Relaxed structures: Cs2TiF4Cl2

In Cs2TiF4Cl2, one Cl atom in 8 was replaced by S or Br. All runs used one cell of 36 atoms, in which the atoms and the lattice relaxed.

S substituting for Cl in Cs2TiF4Cl2 (C2/m), 1 in 8, spin-polarized, relaxed in PBEsol (doubtful: the cells may differ in a second way, such as a distortion that only some of them made, so their differences needn't come from the stated change):
36
Lattice="-2.0789 6.8139 7.0723 -2.0789 -6.8139 7.0723 11.0579 0 -1.6428" pbc="T T T"
Cs 7.621 0 0.228
S 1.62 0 1.838
Cl 7.25 0 3.715
Cs 6.902 -3.43 4.358
Cs 6.902 3.43 4.358
Cl 1.753 -3.391 4.582
Cl 1.753 3.391 4.582
Cs 1.464 0 5.334
F 4.357 -4.755 5.369
F 4.367 -2.105 5.386
Ti 8.953 0 5.371
F 4.367 2.105 5.386
F 4.357 4.755 5.369
F -1.167 -1.318 6.112
F -1.167 1.318 6.112
F -1.006 -5.509 6.188
F -1.006 5.509 6.188
F 8.064 -5.492 6.278
Ti 3.425 -3.431 6.28
F 8.037 -1.323 6.296
F 8.037 1.323 6.296
Ti 3.425 3.431 6.28
F 8.064 5.492 6.278
F 2.474 -4.753 7.165
F 2.499 -2.117 7.207
F 2.499 2.117 7.207
F 2.474 4.753 7.165
Cs 5.498 0 7.297
Cl 5.12 -3.439 7.959
Cl 5.12 3.439 7.959
Cs -0.099 -3.389 8.135
Cs -0.099 3.389 8.135
Cl -0.39 0 8.693
Cl 5.312 0 10.717
Cs -0.57 0 12.161
Ti -4.083 0 14.122

Br substituting for Cl in Cs2TiF4Cl2 (C2/m), 1 in 8, relaxed in PBEsol (doubtful: the cells may differ in a second way, such as a distortion that only some of them made, so their differences needn't come from the stated change):
36
Lattice="-2.1058 6.8289 7.0488 -2.1058 -6.8289 7.0488 11.1428 0 -1.6875" pbc="T T T"
Cs 7.647 0 0.198
Br 1.818 0 1.738
Cl 7.329 0 3.665
Cs 6.967 -3.41 4.319
Cs 6.967 3.41 4.319
Cl 1.794 -3.408 4.522
Cl 1.794 3.408 4.522
F 4.416 -4.741 5.315
F 4.423 -2.1 5.309
Cs 1.392 0 5.257
F 4.423 2.1 5.309
F 4.416 4.741 5.315
Ti 9.003 0 5.358
F -1.182 -5.507 6.106
F -1.192 -1.32 6.149
F -1.192 1.32 6.149
F -1.182 5.507 6.106
F 8.098 -5.512 6.236
Ti 3.477 -3.416 6.212
Ti 3.477 3.416 6.212
F 8.098 5.512 6.236
F 8.064 -1.32 6.259
F 8.064 1.32 6.259
F 2.528 -4.728 7.114
F 2.547 -2.089 7.121
F 2.547 2.089 7.121
F 2.528 4.728 7.114
Cs 5.505 0 7.232
Cl 5.164 -3.42 7.902
Cl 5.164 3.42 7.902
Cs -0.039 -3.377 8.066
Cs -0.039 3.377 8.066
Cl -0.457 0 8.745
Cl 5.214 0 10.694
Cs -0.692 0 12.243
Ti 6.908 0 12.355
